PtGaAl (F-43m)

This crystal was built from PtInAl (F-43m; itself made from PtIn2 by substitution) by replacing In by Ga.

Method
The geometry is from PBEsol (VASP, 450 eV cutoff) under symmetry constraints. Values from the machine-learned potential PET-OMat-S follow a separate relaxation.

Computing times, on virtual CPUs of a shared server
Method | k-points | One run
PBEsol (VASP) | 10×10×10 | 15 s on 1 CPU
PET-OMat-S | n/a | under 1 s on 1 CPU
One run is the wall time to compute the 3-atom cell from scratch, at fixed geometry with those k-points, plus any analysis of its bands, orbitals and charges, which differs between methods.

The density of states is a broadened average over interpolated bands, and can be 20% or more from the value at the Fermi level itself. The Fermi velocity is from interpolated bands, which at times puts it 10 to 20% too low.

Properties
Property | PBEsol | PET-OMat-S
Formation energy (eV/atom) | −0.738 | −0.746
Volume per atom (Å³) | 17.15 | 17.71
Bulk modulus (GPa) | 138 | 115
Density of states at E_F (states/eV per atom) | 0.38 | n/a
Shear modulus (GPa) | 31 | 25
Debye temperature from elasticity (K) | 236 | 215
Highest phonon at Γ (cm⁻¹) | 262 | 243
Mean Fermi velocity (10⁵ m/s) | 10.5 | n/a

It has no band gap in PBEsol.

Stability
At 0 K, PBEsol finds no imaginary vibration at the zone centre.

Structure
The crystal is cubic (F-43m). Its primitive cell in POSCAR format:
PtGaAl
1.0
0 2.9517 2.9517
2.9517 0 2.9517
2.9517 2.9517 0
Al Ga Pt
1 1 1
Direct
0.75 0.75 0.75
0.25 0.25 0.25
0 0 0